Crystal record: Y4ScAs5 (I4/m)

The starting structure is a calculated one from the Alexandria database (agm006088515).

Method
r2SCAN: meta-GGA DFT (our DFT code), gave the structure
PBEsol: plane-wave DFT (our DFT code), relaxed for itself
PET-OMat-S: machine-learned potential, relaxed for itself

Computing times, on virtual CPUs of a shared AMD EPYC server
Method | k-points | One run
r2SCAN (our DFT code) | 7×7×7 | 2 min on 1 CPU
r2SCAN (VASP) | 7×7×7 | not given
PBEsol (our DFT code) | 7×7×7 | 49 s on 1 CPU
HLE17 (VASP) | 7×7×7 | not given
r2SCAN+SOC (our DFT code) | 7×7×7 | 86 s on 4 CPUs
HSE06 (VASP) | 6×6×6 | not given
PET-OMat-S | n/a | under 1 s on 1 CPU
One run is the wall time to compute the 10-atom cell from scratch, at fixed geometry with those k-points, plus any analysis of its bands, orbitals and charges, which differs between methods. HSE06 (VASP) takes its exact exchange from every second k-point along each axis.

The density of states is a broadened average over interpolated bands, and can be 20% or more from the value at the Fermi level itself.

Structure
Tetragonal, I4/m (No. 87), with a = 9.102 Å, c = 5.770 Å
Sc 2a (0, 0, 0)
As 2b (0, 0, 1/2), 8h (0.097, 0.293, 0)
Y 8h (0.402, 0.200, 0)

Stability
At 0 K, PBEsol finds no imaginary vibration at the zone centre.

Properties
Property | r2SCAN | PBEsol | PET-OMat-S
Formation energy (eV/atom) | −1.778 | −1.538 | −1.504
Volume per atom (Å³) | 23.90 | 22.98 | 24.00
Bulk modulus (GPa) | n/a | 84 | 74
Density of states at E_F (states/eV per atom) | 0.09 | 0.13 | n/a
Shear modulus (GPa) | n/a | 54 | 48
Debye temperature from elasticity (K) | n/a | 361 | 341
Highest phonon at Γ (cm⁻¹) | n/a | 213 | 197

It has no band gap in r2SCAN, and the states at the Fermi level are mainly As p and Y d. It has none in HSE06 either.